Tetragonal Zr4IrGa from first principles

Zr4IrGa was derived from Zr4PtGa (I422) by replacing Pt by Ir.

How was it computed?
The geometry is from r2SCAN (our DFT code, 500 eV cutoff) under symmetry constraints. Values from the hybrid HSE06 (our DFT code) follow a separate relaxation.

Computing times, on virtual CPUs of a shared AMD EPYC server
Method | k-points | One run
r2SCAN (our DFT code) | 8×8×8 | 62 s on 1 CPU
r2SCAN+SOC (our DFT code) | 8×8×8 | 2.3 min on 1 CPU
MS-PBEl (VASP) | 8×8×8 | not given
HSE06 (our DFT code) | 7×7×7 | 62 s on 6 CPUs
HSE12s (our DFT code) | 7×7×7 | 65 s on 6 CPUs
One run is the wall time to compute the 6-atom cell from scratch, at fixed geometry with those k-points, plus any analysis of its bands, orbitals and charges, which differs between methods.

The plasma energy is the unscreened one, from the bands' slopes on the Fermi surface, which was sampled on a fine grid of its own, and not on the k-mesh. It is not the plasmon's energy, which is shifted by transitions between bands. Among metals that have been measured, Drude fits to optical data mostly come within 10% of such values for simple and noble metals. They are up to about 40% lower for transition metals and their compounds, and lower still for strongly correlated ones. The mean over directions is a root mean square, and can be far from the value in any one direction: here the values in the basal plane and along c differ by a factor of up to 2.5. Spin-orbit coupling can matter with Ir: in tests on metals with 5d elements, it lowered the plasma energy by 5% typically and 17% at most. The resistivity is only the part that phonons cause in a perfect, ordered crystal, by the Boltzmann equation with harmonic phonons and no thermal expansion. In tests, half of 74 compounds measured 1.1 to 2 times r2SCAN's value, or 1.2 to 2.1 times PBEsol's, in part from their defects. A quarter measured more, carbides often several times as much, and a few about a third less than was computed. Spin-orbit coupling is left out, and can matter with Ir: in tests with Ta, W, Re, Ir and Pt, leaving it out put the resistivity 4 to 36% low. With a mean free path under about 3 nm a real metal's resistivity begins to saturate. That is left out, and may be why PBEsol puts titanium's and vanadium's about 25% high. Vanadium's is 60% high in r2SCAN, which makes its coupling too strong. The mean over directions is the inverse of the mean conductivity, and is near a polycrystal's value. HSE06 tends to make a metal's bands too wide and its moments too large, so a GGA is often nearer to measurement.

Where are the atoms?
The crystal is tetragonal, I422 (No. 97), with a = 6.667 Å, c = 5.414 Å. Its sites are Ga 2b (0, 0, 1/2); Zr 8j (0.340, 0.160, 1/4); Ir 2a (0, 0, 0).

What is known of its stability?
At 0 K, r2SCAN finds no imaginary vibration in a supercell of 48 atoms.

What does the calculation predict?
Method | Formation energy (eV/atom) | Volume per atom (Å³) | Resistivity from phonons at 300 K (mean over directions), in μΩ cm | Drude plasma energy (mean over directions), in eV
r2SCAN | −0.603 | 20.05 | 109 | 3.01
HSE06 | −0.594 | 19.95 | n/a | n/a

It has no band gap in r2SCAN, and the states at the Fermi level are mainly Zr d. It has none in HSE06 or HSE12s either.